Relaxed structures: InTe

Sheets with different numbers of (0001) layers were taken from layered InTe, stacked as in the bulk. Each sheet stands free in vacuum, and its atoms and in-plane lattice relaxed.

A sheet of InTe (P63/mmc), 1 layer, relaxed in r2SCAN+D3(BJ) (our DFT code):
4
Lattice="4.3117 0 0 -2.1558 3.734 0 0 0 18.6021" pbc="T T F"
Te 2.156 1.245 6.53
In 0 2.489 7.91
In 0 2.489 10.692
Te 2.156 1.245 12.072

A sheet of InTe (P63/mmc), 1 layer, relaxed in r2SCAN+rVV10 (VASP):
4
Lattice="4.3045 0 0 -2.1523 3.7278 0 0 0 18.6021" pbc="T T F"
Te 2.152 1.243 6.522
In 0 2.485 7.911
In 0 2.485 10.691
Te 2.152 1.243 12.08

A sheet of InTe (P63/mmc), 2 layers, relaxed in r2SCAN+D3(BJ) (our DFT code):
8
Lattice="4.3127 0 0 -2.1564 3.7349 0 0 0 27.4489" pbc="T T F"
Te 2.156 1.245 6.469
In 0 2.49 7.848
In 0 2.49 10.629
Te 2.156 1.245 12.007
Te 0 2.49 15.441
In 2.156 1.245 16.82
In 2.156 1.245 19.601
Te 0 2.49 20.98

A sheet of InTe (P63/mmc), 2 layers, relaxed in r2SCAN+rVV10 (VASP):
8
Lattice="4.306 0 0 -2.153 3.7291 0 0 0 27.4489" pbc="T T F"
Te 2.153 1.243 6.445
In 0 2.486 7.834
In 0 2.486 10.616
Te 2.153 1.243 12.007
Te 0 2.486 15.442
In 2.153 1.243 16.833
In 2.153 1.243 19.615
Te 0 2.486 21.004

A sheet of InTe (P63/mmc), 3 layers, relaxed in r2SCAN+D3(BJ) (our DFT code):
12
Lattice="4.3131 0 0 -2.1566 3.7353 0 0 0 36.2957" pbc="T T F"
Te 2.157 1.245 6.41
In 0 2.49 7.789
In 0 2.49 10.57
Te 2.157 1.245 11.948
Te 0 2.49 15.38
In 2.157 1.245 16.758
In 2.157 1.245 19.538
Te 0 2.49 20.915
Te 2.157 1.245 24.348
In 0 2.49 25.726
In 0 2.49 28.507
Te 2.157 1.245 29.886

A sheet of InTe (P63/mmc), 3 layers, relaxed in r2SCAN+rVV10 (VASP):
12
Lattice="4.309 0 0 -2.1545 3.7317 0 0 0 36.2957" pbc="T T F"
Te 2.154 1.244 6.401
In 0 2.488 7.788
In 0 2.488 10.57
Te 2.154 1.244 11.958
Te 0 2.488 15.37
In 2.154 1.244 16.757
In 2.154 1.244 19.538
Te 0 2.488 20.926
Te 2.154 1.244 24.338
In 0 2.488 25.726
In 0 2.488 28.508
Te 2.154 1.244 29.894
